Relaxed structures: InGa3P3Sb

In InGa3P3Sb, every Sb atom was replaced by As or Bi. Each began in the structure of InGa3P3Sb, and the atoms and the lattice relaxed within its symmetry.

InGa3P3Sb (R3m), relaxed in r2SCAN:
{"group": "R3m", "cell": {"a": 4.026, "c": 40.285}, "sites": [["Ga", "3a", 0, 0, 0.2549], ["Ga", "3a", 0, 0, 0.7415], ["Ga", "3a", 0, 0, 0.9983], ["In", "3a", 0, 0, 0.5074], ["P", "3a", 0, 0, 0.0571], ["P", "3a", 0, 0, 0.3137], ["P", "3a", 0, 0, 0.5702], ["Sb", "3a", 0, 0, 0.8069]]}

InGa3P3Sb (R3m), relaxed in PBEsol:
{"group": "R3m", "cell": {"a": 3.998, "c": 40.337}, "sites": [["Ga", "3a", 0, 0, 0.2551], ["Ga", "3a", 0, 0, 0.7409], ["Ga", "3a", 0, 0, 0.9982], ["In", "3a", 0, 0, 0.5082], ["P", "3a", 0, 0, 0.057], ["P", "3a", 0, 0, 0.3137], ["P", "3a", 0, 0, 0.5705], ["Sb", "3a", 0, 0, 0.8065]]}

InGa3P3Bi (R3m), unstable to distortion according to a learned potential, relaxed in PBEsol:
{"group": "R3m", "cell": {"a": 3.759, "c": 46.476}, "sites": [["Bi", "3a", 0, 0, 0.7931], ["Ga", "3a", 0, 0, 0.263], ["Ga", "3a", 0, 0, 0.7333], ["Ga", "3a", 0, 0, 0.998], ["In", "3a", 0, 0, 0.5211], ["P", "3a", 0, 0, 0.0488], ["P", "3a", 0, 0, 0.3138], ["P", "3a", 0, 0, 0.5789]]}

InGa3P3As (R3m), held on the lattice of InGa3P3Sb, relaxed in r2SCAN:
{"group": "R3m", "cell": {"a": 4.027, "c": 40.277}, "sites": [["As", "3a", 0, 0, 0.8079], ["Ga", "3a", 0, 0, 0.2535], ["Ga", "3a", 0, 0, 0.7459], ["Ga", "3a", 0, 0, 0.9997], ["In", "3a", 0, 0, 0.5023], ["P", "3a", 0, 0, 0.0598], ["P", "3a", 0, 0, 0.3136], ["P", "3a", 0, 0, 0.5673]]}

InGa3P3As (R3m), held on the lattice of InGa3P3Sb, relaxed in PBEsol:
{"group": "R3m", "cell": {"a": 3.998, "c": 40.337}, "sites": [["As", "3a", 0, 0, 0.1922], ["Ga", "3a", 0, 0, 0.0003], ["Ga", "3a", 0, 0, 0.2542], ["Ga", "3a", 0, 0, 0.7465], ["In", "3a", 0, 0, 0.4973], ["P", "3a", 0, 0, 0.4328], ["P", "3a", 0, 0, 0.6865], ["P", "3a", 0, 0, 0.9403]]}
